Crystal record: CdHg4Zn3Te8 (P3m1)

This crystal was modelled from CdHg4Zn3S8 (P3m1; itself made from ZnS by substitution) by replacing S by Te.

We optimised the atoms and lattice with plane-wave r2SCAN in our DFT code, keeping the symmetry. We then ran the hybrid HSE06 (VASP) on the result.

Computing times, on virtual CPUs of a shared AMD EPYC server
Method | k-points | One run
r2SCAN (our DFT code) | 7×7×1 | 73 s on 2 CPUs
r2SCAN+D4 (our DFT code) | 7×7×1 | 56 s on 1 CPU
OFR2 (VASP) | 7×7×1 | not given
HSE06 (VASP) | 4×4×1 | not given
HSE12s (our DFT code) | 4×4×1 | 60 s on 4 CPUs
One run is the wall time to compute the 16-atom cell from scratch, at fixed geometry with those k-points, plus any analysis of its bands, orbitals and charges, which differs between methods.

Spin-orbit coupling is left out of the properties listed below, though the crystal holds Hg and Te. For the thermal conductivity, force constants were fitted to randomly displaced supercells, with k-meshes of their own, for the phonons' Boltzmann equation with three-phonon, four-phonon and isotope scattering. The crystal is perfect, ordered and at its 0 K volume, and conduction and scattering by electrons are left out. With r2SCAN or PBEsol, half of about 90 measured crystals came within a fifth and nine in ten within a factor of 2, not counting the softest and most anharmonic, for which no value is given. Heat that tunnels between modes is added, by Wigner's formula. Where a gap was too narrow for Born charges, long-range dipole forces are left out, which in tests changed a value by up to about 10%. A random alloy can conduct several times less than an ordered one, and tens of times less if its masses differ widely. A learned potential lacks long-range dipole forces, and is typically 10 to 25% from DFT.

Property | r2SCAN | HSE06
Band gap (eV) | 0.21 | 0.61
Formation energy (eV/atom) | −0.353 | n/a
Volume per atom (Å³) | 32.84 | n/a
Mean lattice thermal conductivity at 300 K (W/(m K)) | 0.911 | n/a

The r2SCAN gap is so narrow that the bands may be crossed or inverted. PBEsol in our DFT code disagrees on the mean lattice thermal conductivity at 300 K, giving 1.209 W/(m K).

At 0 K, r2SCAN finds no imaginary vibration at the zone centre, though PBEsol in the program VASP finds a vibration that is very soft or unstable.

Trigonal, P3m1 (No. 156), with a = 4.509 Å, c = 29.849 Å
Te 1a (0, 0, 0.0905), 1b (1/3, 2/3, 0.2204), 1a (0, 0, 0.3508), 1b (1/3, 2/3, 0.4816), 1a (0, 0, 0.5977), 1b (1/3, 2/3, 0.7142), 1a (0, 0, 0.8299), 1b (1/3, 2/3, 0.9602)
Zn 1a (0, 0, 0.5084), 1b (1/3, 2/3, 0.6250), 1a (0, 0, 0.7410)
Cd 1b (1/3, 2/3, 0.1256)
Hg 1a (0, 0, 0.9959), 1a (0, 0, 0.2563), 1b (1/3, 2/3, 0.3868), 1b (1/3, 2/3, 0.8658)